Relaxed structures: MgBi2O6

In MgBi2O6, one Bi atom in 8 was replaced by Fe, Te or Au. All runs used one cell of 36 atoms, in which the atoms and the lattice relaxed.

MgBi2O6 (P42/mnm), relaxed in PBE0-1/3:
{"group": "P4_2/mnm", "cell": {"a": 4.804, "c": 9.627}, "sites": [["Bi", "4e", 0, 0, 0.3328], ["Mg", "2a", 0, 0, 0], ["O", "4f", 0.1939, 0.8061, 0.5], ["O", "8j", 0.1941, 0.8059, 0.1676]]}

Fe substituting for Bi in MgBi2O6 (P42/mnm), 1 in 8, spin-polarized, relaxed in r2SCAN:
36
Lattice="-4.8117 4.8117 0 -4.7964 -4.7964 0 -0.0076 4.804 9.6084" pbc="T T T"
O -6.261 -1.449 0.043
O -8.159 1.464 0.027
O -3.347 1.465 0.043
O -6.261 3.363 0.027
Mg -4.812 4.812 0.11
O -3.88 -0.917 1.583
O -5.728 0.932 1.583
Bi -7.21 2.413 1.67
Bi -2.406 2.406 1.67
O -0.874 0.874 1.799
O -3.938 3.938 1.799
O -6.267 -1.456 3.248
Bi -4.804 0.008 3.199
O -8.221 1.402 3.225
O -3.341 1.471 3.248
O -6.199 3.425 3.225
Fe -4.812 4.812 3.159
O -3.93 3.93 4.557
O -5.694 5.694 4.557
O -3.851 -0.946 4.807
O -5.758 0.961 4.807
Mg -7.21 2.413 4.777
Mg -2.406 2.406 4.777
Bi -4.812 4.812 6.28
Bi -4.804 0.008 6.423
O -3.324 1.488 6.364
O -6.289 3.334 6.369
O -1.488 3.324 6.364
O -3.334 6.289 6.369
Bi -7.21 2.413 8.009
Bi -2.406 2.406 8.017
O -3.89 3.89 7.954
O -5.734 5.734 7.954
O -5.73 0.934 8.059
O -8.689 3.893 8.059
Mg -4.812 4.812 9.574

Fe substituting for Bi in MgBi2O6 (P42/mnm), 1 in 8, spin-polarized, relaxed in PBEsol:
36
Lattice="-4.8199 4.8199 0 -4.8031 -4.8031 0 -0.0084 4.8115 9.6449" pbc="T T T"
O -6.268 -1.448 0.043
O -8.175 1.465 0.033
O -3.355 1.465 0.043
O -6.268 3.371 0.033
Mg -4.82 4.82 0.113
O -3.889 -0.914 1.585
O -5.734 0.93 1.585
Bi -7.221 2.418 1.681
Bi -2.41 2.41 1.675
O -0.87 0.87 1.816
O -3.95 3.95 1.816
Bi -4.811 0.008 3.212
O -8.238 1.402 3.246
O -6.205 3.434 3.246
Fe -4.82 4.82 3.173
O -6.28 -1.46 3.267
O -3.343 1.477 3.267
O -3.939 3.939 4.551
O -5.701 5.701 4.551
O -3.854 -0.949 4.825
O -5.769 0.966 4.825
Mg -7.221 2.418 4.788
Mg -2.41 2.41 4.797
Bi -4.82 4.82 6.298
Bi -4.811 0.008 6.447
O -3.326 1.494 6.384
O -6.303 3.337 6.384
O -1.494 3.326 6.384
O -3.337 6.303 6.384
Bi -7.221 2.418 8.04
O -3.9 3.9 7.986
O -5.74 5.74 7.986
O -5.736 0.933 8.097
Bi -2.41 2.41 8.052
O -8.707 3.904 8.097
Mg -4.82 4.82 9.608

Fe substituting for Bi in MgBi2O6 (P42/mnm), 1 in 8, spin-polarized, relaxed in r2SCAN+rVV10:
36
Lattice="-4.7909 4.7909 0 -4.7767 -4.7767 0 -0.0071 4.7838 9.597" pbc="T T T"
O -6.232 -1.441 0.042
O -8.127 1.455 0.028
O -3.335 1.455 0.042
O -6.231 3.35 0.028
Mg -4.791 4.791 0.111
O -3.864 -0.913 1.579
O -5.704 0.927 1.579
Bi -7.179 2.403 1.668
Bi -2.395 2.395 1.667
O -0.871 0.871 1.794
O -3.919 3.919 1.794
O -6.241 -1.45 3.246
Bi -4.784 0.007 3.197
O -8.188 1.394 3.224
O -3.326 1.465 3.246
O -6.171 3.411 3.224
Fe -4.791 4.791 3.157
O -3.909 3.909 4.551
O -5.673 5.673 4.551
O -3.831 -0.945 4.802
O -5.736 0.96 4.802
Mg -7.179 2.403 4.769
Mg -2.395 2.395 4.771
Bi -4.791 4.791 6.27
Bi -4.784 0.007 6.413
O -3.309 1.482 6.355
O -6.263 3.319 6.359
O -1.482 3.309 6.355
O -3.319 6.263 6.359
O -3.874 3.874 7.946
O -5.708 5.708 7.946
Bi -7.179 2.403 8.001
Bi -2.395 2.395 8.011
O -5.705 0.929 8.052
O -8.653 3.876 8.052
Mg -4.791 4.791 9.562

Fe substituting for Bi in MgBi2O6 (P42/mnm), 1 in 8, spin-polarized, relaxed in HSE06:
36
Lattice="-4.7989 4.7989 0 -4.7852 -4.7852 0 -0.0068 4.7921 9.5437" pbc="T T T"
O -6.256 -1.457 0.044
O -8.128 1.47 0.019
O -3.328 1.47 0.044
O -6.255 3.343 0.019
Mg -4.799 4.799 0.108
O -3.865 -0.92 1.587
O -5.719 0.934 1.587
Bi -7.191 2.406 1.649
Bi -2.399 2.399 1.66
O -0.877 0.877 1.787
O -3.922 3.922 1.787
Fe -4.799 4.799 3.135
O -6.248 -1.45 3.211
Bi -4.792 0.007 3.178
O -8.198 1.4 3.186
O -3.336 1.463 3.211
O -6.185 3.412 3.186
O -3.927 3.927 4.544
O -5.671 5.671 4.544
Mg -2.399 2.399 4.743
O -3.851 -0.935 4.777
O -5.733 0.948 4.777
Mg -7.191 2.406 4.755
Bi -4.799 4.799 6.245
O -3.321 1.478 6.334
O -6.267 3.33 6.345
O -1.478 3.321 6.334
O -3.33 6.267 6.345
Bi -4.792 0.007 6.383
O -3.874 3.874 7.887
O -5.724 5.724 7.887
O -5.721 0.936 7.991
Bi -7.191 2.406 7.955
Bi -2.399 2.399 7.956
O -8.662 3.877 7.991
Mg -4.799 4.799 9.509

Fe substituting for Bi in MgBi2O6 (P42/mnm), 1 in 8, spin-polarized, relaxed in PBE0-1/3:
36
Lattice="-4.7707 4.7707 0 -4.7574 -4.7574 0 -0.0066 4.7641 9.4996" pbc="T T T"
O -6.221 -1.45 0.043
O -8.078 1.463 0.016
O -3.307 1.463 0.043
O -6.221 3.32 0.016
Mg -4.771 4.771 0.105
O -3.839 -0.919 1.586
O -5.689 0.932 1.586
Bi -7.149 2.392 1.635
Bi -2.385 2.385 1.65
O -0.878 0.878 1.771
O -3.893 3.893 1.771
Fe -4.771 4.771 3.122
O -6.21 -1.439 3.19
Bi -4.764 0.007 3.166
O -8.151 1.39 3.164
O -3.318 1.452 3.19
O -6.148 3.394 3.164
O -3.903 3.903 4.536
O -5.638 5.638 4.536
Mg -7.149 2.392 4.737
Mg -2.385 2.385 4.72
O -3.83 -0.928 4.757
O -5.698 0.941 4.757
Bi -4.771 4.771 6.222
O -3.303 1.467 6.31
O -6.228 3.313 6.323
O -1.467 3.303 6.31
O -3.313 6.228 6.323
Bi -4.764 0.007 6.353
O -3.849 3.849 7.847
O -5.693 5.693 7.847
O -5.69 0.932 7.947
Bi -7.149 2.392 7.92
Bi -2.385 2.385 7.917
O -8.609 3.852 7.947
Mg -4.771 4.771 9.467

Te substituting for Bi in MgBi2O6 (P42/mnm), 1 in 8, relaxed in r2SCAN:
36
Lattice="-4.8499 4.8499 0 -4.8135 -4.8135 0 -0.0182 4.8317 9.7622" pbc="T T T"
O -6.294 -1.444 0.046
Mg -4.832 0.018 0.003
O -8.212 1.488 0.004
O -3.37 1.48 0.046
O -6.302 3.398 0.004
Mg -4.85 4.85 0.028
O -3.891 -0.922 1.638
O -5.772 0.959 1.638
Bi -7.257 2.443 1.625
Bi -2.425 2.425 1.669
O -0.886 0.886 1.764
O -3.964 3.964 1.764
Te -4.85 4.85 3.245
O -6.308 -1.458 3.278
Bi -4.832 0.018 3.268
O -8.265 1.435 3.273
O -3.356 1.494 3.278
O -6.248 3.452 3.273
O -3.938 3.938 4.701
O -5.762 5.762 4.701
O -3.871 -0.943 4.878
O -5.792 0.979 4.878
Mg -7.257 2.443 4.872
Mg -2.425 2.425 4.853
Bi -4.832 0.018 6.511
O -3.345 1.505 6.461
O -1.505 3.345 6.461
O -6.325 3.375 6.473
Bi -4.85 4.85 6.485
O -3.375 6.325 6.473
Bi -7.257 2.443 8.141
Bi -2.425 2.425 8.125
O -3.914 3.914 8.131
O -5.786 5.786 8.131
O -5.766 0.953 8.157
O -8.747 3.934 8.157

Te substituting for Bi in MgBi2O6 (P42/mnm), 1 in 8, relaxed in PBEsol:
36
Lattice="-4.8567 4.8567 0 -4.8209 -4.8209 0 -0.0179 4.8388 9.7951" pbc="T T T"
O -6.301 -1.444 0.042
Mg -4.839 0.018 0.003
O -8.225 1.488 0.002
O -3.377 1.48 0.042
O -6.309 3.404 0.002
Mg -4.857 4.857 0.028
O -3.901 -0.92 1.637
O -5.777 0.956 1.637
Bi -7.267 2.446 1.628
Bi -2.428 2.428 1.672
O -0.886 0.886 1.76
O -3.971 3.971 1.76
O -6.32 -1.463 3.294
Bi -4.839 0.018 3.28
O -8.272 1.441 3.289
O -3.357 1.499 3.294
O -6.262 3.451 3.289
Te -4.857 4.857 3.258
O -3.94 3.94 4.725
O -5.773 5.773 4.725
O -3.875 -0.946 4.895
O -5.803 0.982 4.895
Mg -7.267 2.446 4.887
Mg -2.428 2.428 4.871
Bi -4.839 0.018 6.533
O -3.346 1.51 6.48
O -1.51 3.346 6.48
O -6.338 3.375 6.491
Bi -4.857 4.857 6.508
O -3.375 6.338 6.491
O -5.771 0.95 8.189
Bi -7.267 2.446 8.168
Bi -2.428 2.428 8.153
O -8.763 3.942 8.189
O -3.923 3.923 8.163
O -5.79 5.79 8.163

Te substituting for Bi in MgBi2O6 (P42/mnm), 1 in 8, relaxed in r2SCAN+rVV10:
36
Lattice="-4.8296 4.8296 0 -4.7948 -4.7948 0 -0.0174 4.8122 9.7502" pbc="T T T"
O -6.266 -1.436 0.046
Mg -4.812 0.017 0.003
O -8.181 1.478 0.005
O -3.359 1.471 0.046
O -6.273 3.386 0.005
Mg -4.83 4.83 0.029
O -3.876 -0.919 1.633
O -5.748 0.953 1.633
Bi -7.227 2.432 1.622
Bi -2.415 2.415 1.665
O -0.883 0.883 1.759
O -3.947 3.947 1.759
Te -4.83 4.83 3.242
O -6.283 -1.453 3.275
Bi -4.812 0.017 3.265
O -8.23 1.429 3.271
O -3.342 1.488 3.275
O -6.224 3.435 3.271
O -3.917 3.917 4.696
O -5.742 5.742 4.696
Mg -2.415 2.415 4.848
O -3.852 -0.942 4.872
O -5.772 0.977 4.872
Mg -7.227 2.432 4.864
Bi -4.812 0.017 6.502
O -3.33 1.499 6.452
O -1.499 3.33 6.452
O -6.299 3.36 6.462
Bi -4.83 4.83 6.476
O -3.36 6.3 6.462
O -5.742 0.947 8.149
Bi -7.227 2.432 8.132
Bi -2.415 2.415 8.117
O -8.712 3.917 8.149
O -3.898 3.898 8.124
O -5.761 5.761 8.124

Au substituting for Bi in MgBi2O6 (P42/mnm), 1 in 8, relaxed in r2SCAN:
36
Lattice="-4.8156 4.8156 0 -4.8029 -4.8029 0 -0.0063 4.8092 9.7302" pbc="T T T"
O -6.267 -1.451 0.027
O -8.162 1.469 0.004
O -3.352 1.464 0.027
O -6.272 3.36 0.004
Mg -4.816 4.816 0.037
O -3.883 -0.92 1.616
O -5.736 0.933 1.616
Bi -7.217 2.414 1.64
O -0.899 0.899 1.66
Bi -2.408 2.408 1.664
O -3.917 3.917 1.66
Au -4.816 4.816 3.226
O -6.28 -1.465 3.274
Bi -4.809 0.006 3.251
O -8.186 1.445 3.275
O -3.338 1.477 3.274
O -6.248 3.383 3.275
Mg -2.408 2.408 4.841
O -3.897 3.897 4.756
O -5.734 5.734 4.756
O -3.858 -0.945 4.87
O -5.761 0.958 4.87
Mg -7.217 2.414 4.876
Bi -4.816 4.816 6.437
Bi -4.809 0.006 6.493
O -3.326 1.489 6.453
O -6.296 3.335 6.479
O -1.489 3.326 6.453
O -3.335 6.296 6.479
O -5.734 0.931 8.133
Bi -7.217 2.414 8.119
Bi -2.408 2.408 8.107
O -8.7 3.897 8.133
O -3.891 3.891 8.089
O -5.74 5.74 8.089
Mg -4.816 4.816 9.717

Au substituting for Bi in MgBi2O6 (P42/mnm), 1 in 8, relaxed in PBEsol:
36
Lattice="-4.8215 4.8215 0 -4.8083 -4.8083 0 -0.0066 4.8149 9.7723" pbc="T T T"
O -6.272 -1.45 0.03
O -8.175 1.468 0.006
O -3.358 1.464 0.03
O -6.277 3.366 0.006
Mg -4.821 4.821 0.038
O -3.891 -0.917 1.619
O -5.739 0.93 1.619
Bi -7.226 2.417 1.649
O -0.892 0.892 1.673
Bi -2.411 2.411 1.672
O -3.929 3.929 1.673
Au -4.821 4.821 3.24
O -6.291 -1.469 3.296
Bi -4.815 0.007 3.267
O -8.2 1.443 3.295
O -3.339 1.483 3.296
O -6.252 3.391 3.295
O -3.903 3.903 4.762
O -5.74 5.74 4.762
O -3.859 -0.949 4.89
O -5.77 0.962 4.89
Mg -7.226 2.417 4.894
Mg -2.411 2.411 4.863
Bi -4.815 0.007 6.52
O -3.326 1.495 6.475
O -6.307 3.336 6.5
O -1.495 3.326 6.475
Bi -4.821 4.821 6.459
O -3.336 6.307 6.5
Bi -2.411 2.411 8.144
O -3.9 3.9 8.128
O -5.743 5.743 8.128
O -5.737 0.929 8.175
Bi -7.226 2.417 8.156
O -8.714 3.906 8.175
Mg -4.821 4.821 9.758

Au substituting for Bi in MgBi2O6 (P42/mnm), 1 in 8, relaxed in r2SCAN+rVV10:
36
Lattice="-4.7955 4.7955 0 -4.7836 -4.7836 0 -0.006 4.7895 9.7179" pbc="T T T"
O -6.239 -1.443 0.027
O -8.132 1.459 0.005
O -3.341 1.455 0.027
O -6.243 3.348 0.005
Mg -4.796 4.796 0.037
O -3.867 -0.916 1.611
O -5.712 0.928 1.611
Bi -7.187 2.404 1.638
O -0.895 0.895 1.657
Bi -2.398 2.398 1.661
O -3.9 3.9 1.657
Bi -4.79 0.006 3.248
Au -4.796 4.796 3.223
O -6.255 -1.46 3.272
O -8.152 1.439 3.273
O -3.324 1.472 3.272
O -6.223 3.368 3.273
O -3.878 3.878 4.749
O -5.713 5.713 4.749
Mg -2.398 2.398 4.835
O -3.839 -0.944 4.864
O -5.74 0.956 4.864
Mg -7.187 2.404 4.868
O -3.312 1.484 6.443
O -1.484 3.312 6.443
Bi -4.796 4.796 6.427
Bi -4.79 0.006 6.483
O -6.27 3.321 6.468
O -3.321 6.27 6.468
O -5.71 0.927 8.125
Bi -7.187 2.404 8.11
Bi -2.398 2.398 8.099
O -8.664 3.881 8.125
O -3.876 3.876 8.082
O -5.715 5.715 8.082
Mg -4.796 4.796 9.705

Au substituting for Bi in MgBi2O6 (P42/mnm), 1 in 8, relaxed in HSE06:
36
Lattice="-4.8027 4.8027 0 -4.7889 -4.7889 0 -0.0069 4.7958 9.6537" pbc="T T T"
O -6.258 -1.455 0.027
O -8.13 1.475 0.003
O -3.334 1.469 0.027
O -6.264 3.341 0.003
Mg -4.803 4.803 0.04
O -3.866 -0.923 1.618
O -5.726 0.937 1.618
Bi -7.197 2.408 1.628
O -0.901 0.901 1.659
Bi -2.401 2.401 1.651
O -3.902 3.902 1.659
O -6.258 -1.456 3.234
Bi -4.796 0.007 3.224
O -8.169 1.437 3.235
O -3.333 1.469 3.234
O -6.226 3.38 3.235
Au -4.803 4.803 3.198
O -3.897 3.897 4.719
O -5.709 5.709 4.719
O -3.856 -0.933 4.833
O -5.735 0.946 4.833
Mg -7.197 2.408 4.839
Mg -2.401 2.401 4.803
Bi -4.796 0.007 6.446
O -3.322 1.48 6.417
O -6.274 3.332 6.441
O -1.48 3.322 6.417
Bi -4.803 4.803 6.388
O -3.332 6.274 6.441
Bi -2.401 2.401 8.04
O -3.876 3.876 8.011
O -5.73 5.73 8.011
O -5.724 0.935 8.057
Bi -7.197 2.408 8.053
O -8.671 3.882 8.057
Mg -4.803 4.803 9.64

Au substituting for Bi in MgBi2O6 (P42/mnm), 1 in 8, relaxed in PBE0-1/3:
36
Lattice="-4.7759 4.7759 0 -4.7622 -4.7622 0 -0.0069 4.7691 9.5975" pbc="T T T"
O -6.225 -1.449 0.026
O -8.083 1.469 0.003
O -3.313 1.463 0.026
O -6.231 3.32 0.003
Mg -4.776 4.776 0.04
O -3.841 -0.921 1.614
O -5.697 0.935 1.614
Bi -7.157 2.395 1.619
Bi -2.388 2.388 1.641
O -0.898 0.898 1.654
O -3.878 3.878 1.654
O -6.221 -1.445 3.21
Bi -4.769 0.007 3.206
O -8.125 1.427 3.21
O -3.317 1.459 3.21
O -6.189 3.363 3.21
Au -4.776 4.776 3.179
O -3.877 3.877 4.693
O -5.675 5.675 4.693
O -3.837 -0.925 4.805
O -5.701 0.939 4.805
Mg -7.157 2.395 4.81
Mg -2.388 2.388 4.775
Bi -4.769 0.007 6.409
O -3.306 1.47 6.386
O -6.236 3.316 6.409
O -1.47 3.306 6.386
Bi -4.776 4.776 6.352
O -3.316 6.236 6.409
O -5.695 0.932 8.005
Bi -7.157 2.395 8.006
Bi -2.388 2.388 7.994
O -8.619 3.857 8.005
O -3.852 3.852 7.958
O -5.7 5.7 7.958
Mg -4.776 4.776 9.585
